Relaxed structures: HfPtS2Se2

In HfPtS2Se2, every Hf atom was replaced by Ti, Ge or W. Each began in the structure of HfPtS2Se2, and the atoms and the lattice relaxed within its symmetry.

HfPtS2Se2 (P2/m), unstable to distortion according to a learned potential, relaxed in rVV10:
{"group": "P2/m", "cell": {"a": 6.0, "b": 3.726, "c": 6.167, "beta": 94.88}, "sites": [["Hf", "1f", 0, 0.5, 0.5], ["Pt", "1a", 0, 0, 0], ["S", "2m", 0.2389, 0, 0.6925], ["Se", "2n", 0.2615, 0.5, 0.165]]}

TiPtS2Se2 (P2/m), unstable to distortion according to a learned potential, relaxed in rVV10:
{"group": "P2/m", "cell": {"a": 5.848, "b": 3.608, "c": 6.083, "beta": 93.63}, "sites": [["Pt", "1a", 0, 0, 0], ["S", "2m", 0.2341, 0, 0.6793], ["Se", "2n", 0.2653, 0.5, 0.1758], ["Ti", "1f", 0, 0.5, 0.5]]}

GePtS2Se2 (P2/m), held on the lattice of HfPtS2Se2, relaxed in rVV10:
{"group": "P2/m", "cell": {"a": 5.999, "b": 3.727, "c": 6.167, "beta": 94.9}, "sites": [["Ge", "1f", 0, 0.5, 0.5], ["Pt", "1a", 0, 0, 0], ["S", "2m", 0.2227, 0, 0.6925], ["Se", "2n", 0.2423, 0.5, 0.1788]]}
